Computed properties of Sr2Cr3O3S2 (Pbam)

Sr2Cr3O3S2 was derived from Sr2Fe3O3S2 (Pbam) by replacing Fe by Cr.

How was it computed?
We optimised the atoms and lattice with plane-wave PBEsol in VASP, keeping the symmetry. We then ran r2SCAN (VASP) on the result. For comparison we relaxed it with the machine-learned potential PET-OMat-S.

Computing times, on virtual CPUs of a shared AMD EPYC server
Method | k-points | One run
PBEsol (VASP) | 5×3×9 | not given
r2SCAN (VASP) | 5×3×9 | not given
PET-OMat-S | n/a | under 1 s on 1 CPU
PBEsol+DMFT (w2dynamics) | 8×6×4 | 17 min on 16 CPUs
One run is the wall time to compute the 20-atom cell from scratch, at fixed geometry with those k-points, plus any analysis of its bands, orbitals and charges, which differs between methods. DMFT's k-points and times are for primitive cells, which can have fewer atoms, and one run covers its bands and all the iterations of its loop.

The formation energy's elemental references include the S8 molecule. The density of states is a broadened average over interpolated bands, and can be 20% or more from the value at the Fermi level itself. The spins were started parallel, and another order may lie lower.

What does the calculation predict?
Formation energy (eV/atom): PBEsol gives −1.643
Spin moment per atom (μB): PBEsol gives 1.19, r2SCAN gives 1.20
Volume per atom (Å³): PBEsol gives 14.76, PET-OMat-S gives 16.34
Bulk modulus (GPa): PET-OMat-S gives 66
Density of states within 0.4 eV of E_F (states/eV per atom): PBEsol gives 0.35, r2SCAN gives 0.13

It has no band gap in PBEsol, and the states at the Fermi level are mainly Cr d. Dynamical mean-field theory (PBEsol+DMFT in w2dynamics; U = 5.7 eV and J = 0.7 eV on Cr d; a static U of 8 eV on O p and 3 eV on S p) describes the paramagnet at 600 K. Such results depend on U and J, and a gap is typically 0.6 eV off. The paramagnet is an insulator, whose states are 60% Cr d just below the gap and 76% just above. It has a gap of about 0.8 eV and unscreened d moments of up to 3.8 μB.

What is known of its stability?
At 0 K, PET-OMat-S finds no imaginary vibration in a supercell of 40 atoms.

Where are the atoms?
data_Sr2Cr3O3S2
_symmetry_space_group_name_H-M 'Pbam'
_symmetry_Int_Tables_number 55
_cell_length_a 7.398
_cell_length_b 9.956
_cell_length_c 4.008
_cell_angle_alpha 90
_cell_angle_beta 90
_cell_angle_gamma 90
loop_
_atom_site_label
_atom_site_fract_x
_atom_site_fract_y
_atom_site_fract_z
O1 0 0.5 0.5
O2 0.2438 0.0854 0
S1 0.4192 0.3389 0.5
Cr1 0 0 0
Cr2 0.2617 0.095 0.5
Sr1 0.1019 0.3448 0